Relaxed structures: ZrO2

Films of ZrO2 were cut with (001), (010) or (110) faces. Each has the bulk's composition, and bare surfaces. The in-plane lattice was held at the bulk's, and all atoms relaxed.

ZrO2 (C2/m), relaxed in HSE06:
{"group": "C2/m", "cell": {"a": 6.146, "b": 8.889, "c": 5.728, "beta": 121.63}, "sites": [["O", "4i", 0.1711, 0, 0.7685], ["O", "8j", 0.2034, 0.1706, 0.2872], ["Zr", "2a", 0, 0, 0], ["Zr", "4h", 0, 0.183, 0.5]]}

ZrO2 (C2/m), relaxed in PBEsol:
{"group": "C2/m", "cell": {"a": 6.122, "b": 8.884, "c": 5.707, "beta": 121.36}, "sites": [["O", "4i", 0.174, 0, 0.769], ["O", "8j", 0.2037, 0.1706, 0.2859], ["Zr", "2a", 0, 0, 0], ["Zr", "4h", 0, 0.1826, 0.5]]}

The (001) surface of ZrO2 (C2/m), 13.0 Å film, relaxed in HSE06:
24
Lattice="5.4031 0.0084 0 -1.916 5.052 0 0 0 24.8313" pbc="T T F"
O 3.964 1.017 6.432
O -0.461 4.066 6.432
Zr 2.453 0.315 7.485
Zr -0.579 2.405 7.485
O 0.884 1.282 8.392
O 3.332 2.166 8.724
O 0.838 3.885 8.724
Zr 1.736 2.519 9.962
O 2.697 3.914 11.12
O 2.703 1.278 11.378
O 0.231 2.981 11.378
Zr 3.891 2.751 12.416
Zr 1.186 4.616 12.416
O 4.289 1.038 13.453
O -0.558 4.378 13.453
O 2.38 3.453 13.711
Zr 3.341 4.848 14.87
O 3.661 0.149 16.108
O -1.164 3.474 16.108
O 0.706 1.025 16.44
Zr 4.539 2 17.347
Zr 0.253 4.954 17.347
O 3.029 1.299 18.399
O 0.135 3.293 18.399

The (001) surface of ZrO2 (C2/m), 13.0 Å film, relaxed in PBEsol:
24
Lattice="5.3942 -0.0001 0 -1.9207 5.0407 0 0 0 24.8313" pbc="T T F"
O 3.986 1.023 6.433
O -0.463 4.089 6.433
Zr 2.468 0.339 7.496
Zr -0.562 2.427 7.496
O 0.883 1.281 8.412
O 3.335 2.176 8.731
O 0.846 3.891 8.731
Zr 1.727 2.507 9.968
O 2.698 3.915 11.119
O 2.696 1.268 11.373
O 0.225 2.971 11.373
Zr 3.875 2.742 12.416
Zr 1.182 4.597 12.416
O 4.282 1.03 13.458
O -0.562 4.368 13.458
O 2.359 3.423 13.712
Zr 3.33 4.832 14.863
O 3.643 0.121 16.101
O -1.184 3.447 16.101
O 0.701 1.017 16.419
Zr 4.51 1.959 17.335
Zr 0.224 4.912 17.335
O 2.991 1.274 18.398
O 0.126 3.249 18.398

The (001) surface of ZrO2 (C2/m), 13.0 Å film, relaxed in r2SCAN:
24
Lattice="5.4194 -0.0023 0 -1.9317 5.0634 0 0 0 24.8313" pbc="T T F"
O 3.983 1.007 6.413
O -0.478 4.081 6.413
Zr 2.461 0.318 7.474
Zr -0.579 2.412 7.474
O 0.879 1.276 8.394
O 3.341 2.171 8.715
O 0.839 3.895 8.715
Zr 1.734 2.517 9.956
O 2.704 3.924 11.115
O 2.705 1.271 11.372
O 0.224 2.981 11.372
Zr 3.895 2.75 12.416
Zr 1.183 4.619 12.416
O 4.304 1.034 13.459
O -0.566 4.39 13.459
O 2.373 3.444 13.717
Zr 3.343 4.852 14.875
O 3.668 0.134 16.116
O -1.181 3.475 16.116
O 0.711 1.031 16.438
Zr 4.549 1.987 17.358
Zr 0.237 4.958 17.358
O 3.026 1.298 18.418
O 0.136 3.29 18.418

The (010) surface of ZrO2 (C2/m), 10.4 Å film, relaxed in HSE06:
21
Lattice="5.8014 0.0028 0 -2.4754 5.1651 0 0 0 21.8837" pbc="T T F"
O 1.641 0.636 6.51
O 1.685 4.532 6.51
Zr 1.663 2.584 6.754
Zr 2.901 0.001 7.94
O 3.101 2.192 7.993
O 0.225 2.976 7.993
O 4.403 0.461 9.411
Zr -1.238 2.583 9.37
O -1.077 4.707 9.411
Zr 0 0 10.942
O 0.024 2.093 10.942
O 3.302 3.075 10.942
O 4.403 0.461 12.473
Zr -1.238 2.583 12.514
O -1.077 4.707 12.473
Zr 2.901 0.001 13.943
O 3.101 2.192 13.89
O 0.225 2.976 13.89
Zr 1.663 2.584 15.129
O 1.641 0.636 15.374
O 1.685 4.532 15.374

The (010) surface of ZrO2 (C2/m), 10.4 Å film, relaxed in PBEsol:
21
Lattice="5.803 0 0 -2.4787 5.1402 0 0 0 21.8837" pbc="T T F"
O 1.634 0.614 6.507
O 1.691 4.526 6.507
Zr 1.662 2.57 6.75
Zr 2.902 0 7.941
O 3.096 2.188 7.997
O 0.228 2.952 7.997
O 4.405 0.449 9.414
Zr -1.239 2.57 9.375
O -1.08 4.692 9.414
Zr 0 0 10.942
O 0.035 2.096 10.942
O 3.289 3.044 10.942
O 4.405 0.449 12.47
Zr -1.239 2.57 12.509
O -1.08 4.692 12.47
Zr 2.902 0 13.943
O 3.096 2.188 13.887
O 0.228 2.952 13.887
Zr 1.662 2.57 15.133
O 1.634 0.614 15.376
O 1.691 4.526 15.376

The (010) surface of ZrO2 (C2/m), 10.4 Å film, relaxed in r2SCAN:
21
Lattice="5.8103 -0.0037 0 -2.485 5.173 0 0 0 21.8837" pbc="T T F"
O 1.633 0.623 6.492
O 1.692 4.546 6.492
Zr 1.663 2.585 6.73
Zr 2.905 -0.002 7.927
O 3.103 2.198 7.979
O 0.222 2.971 7.979
O 4.408 0.452 9.407
Zr -1.243 2.586 9.365
O -1.083 4.717 9.407
Zr 0 0 10.942
O 0.032 2.104 10.942
O 3.294 3.065 10.942
O 4.408 0.452 12.477
Zr -1.243 2.586 12.518
O -1.083 4.717 12.477
O 3.103 2.198 13.905
O 0.222 2.971 13.905
Zr 2.905 -0.002 13.956
Zr 1.663 2.585 15.153
O 1.633 0.623 15.391
O 1.692 4.546 15.391

The (110) surface of ZrO2 (C2/m), 9.0 Å film, relaxed in HSE06:
18
Lattice="5.7276 -0.0068 0 -1.6053 5.1592 0 0 0 20.8779" pbc="T T F"
O 2.622 1.596 6.635
O -0.376 2.912 7.395
Zr 4.264 1.131 7.569
O 2.583 4.301 7.978
Zr 1.536 2.474 8.067
O 0.546 0.669 8.436
O 3.408 2.036 9.083
Zr 4.439 3.931 9.058
O 0.589 3.316 9.827
O 4.2 4.193 11.051
O 2.985 0.314 11.795
Zr 0.349 3.578 11.82
O 0.121 1.687 12.442
Zr 3.252 5.035 12.811
O 2.205 3.208 12.9
Zr 2.13 1.219 13.308
O -0.563 4.603 13.483
O 3.772 0.754 14.243

The (110) surface of ZrO2 (C2/m), 9.0 Å film, relaxed in PBEsol:
18
Lattice="5.7066 0.0002 0 -1.5932 5.1536 0 0 0 20.8779" pbc="T T F"
O 2.619 1.604 6.626
O -0.374 2.921 7.387
Zr 4.26 1.141 7.577
O 2.583 4.302 7.979
Zr 1.537 2.48 8.062
O 0.558 0.674 8.445
O 3.401 2.032 9.097
Zr 4.429 3.934 9.06
O 0.603 3.319 9.826
O 4.177 4.19 11.052
O 2.972 0.324 11.781
Zr 0.351 3.575 11.818
O 0.109 1.682 12.433
Zr 3.243 5.03 12.816
O 2.197 3.208 12.899
Zr 2.114 1.215 13.301
O -0.553 4.588 13.49
O 3.754 0.751 14.252

The (110) surface of ZrO2 (C2/m), 9.0 Å film, relaxed in r2SCAN:
18
Lattice="5.7389 -0.0041 0 -1.6061 5.1759 0 0 0 20.8779" pbc="T T F"
O 2.626 1.599 6.62
O -0.376 2.922 7.382
Zr 4.274 1.133 7.563
O 2.592 4.311 7.969
Zr 1.54 2.481 8.061
O 0.554 0.67 8.441
O 3.419 2.034 9.088
Zr 4.45 3.944 9.056
O 0.6 3.331 9.826
O 4.202 4.206 11.052
O 2.989 0.327 11.79
Zr 0.352 3.592 11.822
O 0.115 1.694 12.437
Zr 3.261 5.056 12.817
O 2.21 3.225 12.909
Zr 2.133 1.228 13.315
O -0.561 4.618 13.496
O 3.781 0.761 14.258
